Computed properties of Sr2Mg4Bi3Sb (Amm2)

This crystal was modelled from SrMg2Bi2 (I4/mmm) by replacing 25% of the Bi by Sb in an ordered pattern.

How was it computed?
Our DFT code relaxed the cell in HSE06, with our DFT code's soft PAW datasets, plane waves to 420 eV, Gaussian smearing of 0.02 eV. That geometry also served for r2SCAN+rVV10 (VASP). A copy was also relaxed with the machine-learned potential PET-OMAD-S.

Computing times, on virtual CPUs of a shared AMD EPYC server
Method | k-points | One run
HSE06 (our DFT code) | 4×4×4 | 56 s on 4 CPUs
r2SCAN (our DFT code) | 4×4×4 | 75 s on 1 CPU
r2SCAN+rVV10 (VASP) | 4×4×4 | not given
Hartree-Fock (our DFT code) | 3×3×3 | 2.2 min on 2 CPUs
PET-OMAD-S | n/a | under 1 s on 1 CPU
One run is the wall time to compute the 10-atom cell from scratch, at fixed geometry with those k-points, plus any analysis of its bands, orbitals and charges, which differs between methods. Semilocal runs correct the energies, forces and stresses of Hartree-Fock (our DFT code) for a coarse k-mesh, and a single run's time leaves them out.

Spin-orbit coupling is left out of the properties listed below, though the crystal holds Bi and Sb.

Where are the atoms?
The crystal is orthorhombic (Amm2). Its primitive cell in POSCAR format:
Sr2Mg4Bi3Sb
1.0
-4.5389 4.5389 0
4.5381 4.5381 0
2.2695 -2.2695 -7.4216
Mg Sr Sb Bi
4 2 1 3
Direct
0.9993 0.7488 0.4975
0.4982 0.2512 0.4975
0.4982 0.7488 0.4975
0.9993 0.2512 0.4975
0.0023 0 0.0047
0.5019 0.5 0.0037
0.128 0.5 0.256
0.6223 0 0.2447
0.3743 0 0.7487
0.8761 0.5 0.7521

What is known of its stability?
At 0 K, HSE06 finds no imaginary vibration at the zone centre, though PBEsol in the program VASP finds almost no stiffness against one strain.

What does the calculation predict?
Property | Method and value
Band gap (eV) | HSE06 gives 0.52, r2SCAN+rVV10 gives 0.44
Formation energy (eV/atom) | HSE06 gives −0.675, PET-OMAD-S gives −0.593
Volume per atom (Å³) | HSE06 gives 30.57, PET-OMAD-S gives 29.75
Bulk modulus (GPa) | PET-OMAD-S gives 34

Hartree-Fock typically makes a semiconductor's gap 5.9 eV too wide. Hartree-Fock in our DFT code disagrees on the band gap, giving 5.03 eV. PBEsol+D3(BJ) in our DFT code disagrees on the band gap, giving 0.00 eV.